Hf2ZrS2Se2Te2 (C2)

Hf2ZrS2Se2Te2 was derived from Hf3S2Se2Te2 (C2; itself made from HfSe2 by substitution) by replacing 33.3% of the Hf by Zr in an ordered pattern.

The geometry is from r2SCAN+D3(BJ) (our DFT code, 500 eV cutoff) under symmetry constraints. Single-point runs followed with the hybrid HSE06 (our DFT code) and vdW-DF-cx (VASP). Values from rVV10 (our DFT code) follow a separate relaxation.

Computing times, on virtual CPUs of a shared Intel Xeon (Granite Rapids) server
Method | k-points | One run
r2SCAN+D3(BJ) (our DFT code) | 6×6×5 | 5.8 min on 2 CPUs
r2SCAN+D3(BJ) (VASP) | 6×6×5 | not given
rVV10 (our DFT code) | 6×6×5 | 4.8 min on 1 CPU
vdW-DF-cx (VASP) | 6×6×5 | not given
r2SCAN+rVV10 (VASP) | 6×6×5 | not given
HSE06 (our DFT code) | 3×3×3 | 4.9 min on 2 CPUs
One run is the wall time to compute the 9-atom cell from scratch, at fixed geometry with those k-points, plus any analysis of its bands, orbitals and charges, which differs between methods.

Spin-orbit coupling is left out of the properties listed below, though the crystal holds Te. The formation energy's elemental references include the S8 molecule.

The crystal is monoclinic (C2). Its primitive cell in extended XYZ format, in Å:
9
Lattice="3.2796 -5.692 -0.1105 3.2796 5.692 -0.1105 -0.2121 0 6.5199" pbc="T T T"
S 5.172 -1.896 4.975
S 1.175 -1.896 1.324
Se 1.154 1.883 1.512
Se 5.193 1.883 4.787
Te 1.955 0.01 4.613
Te 4.392 0.01 1.686
Zr 3.28 5.656 -0.111
Hf 3.28 -1.954 -0.111
Hf 3.28 1.996 -0.111

Method | Band gap (eV) | Formation energy (eV/atom) | Volume per atom (Å³)
r2SCAN+D3(BJ) | 0.48 | −1.471 | 27.02
HSE06 | 0.80 | n/a | n/a
rVV10 | 0.18 | −1.243 | 27.47
vdW-DF-cx | 0.18 | n/a | n/a

In r2SCAN+D3(BJ) the gap is indirect; the valence edge is mainly Te p and Se p; the conduction edge is mainly Hf d and Zr d.